Relaxed structures: Sr2ZnMoO6

In Sr2ZnMoO6 at 4.5 GPa, every Zn atom was replaced by Mn, Fe, Co or Ni. Each began in the structure of Sr2ZnMoO6, and the atoms and the lattice relaxed at 4.5 GPa within its symmetry.

Sr2FeMoO6 (Fm-3m), at 4.5 GPa, spin-polarized, relaxed in PBE (VASP):
{"group": "Fm-3m", "cell": {"a": 7.894}, "sites": [["Fe", "4a", 0, 0, 0], ["Mo", "4b", 0, 0, 0.5], ["O", "24e", 0, 0, 0.2553], ["Sr", "8c", 0.25, 0.25, 0.25]]}
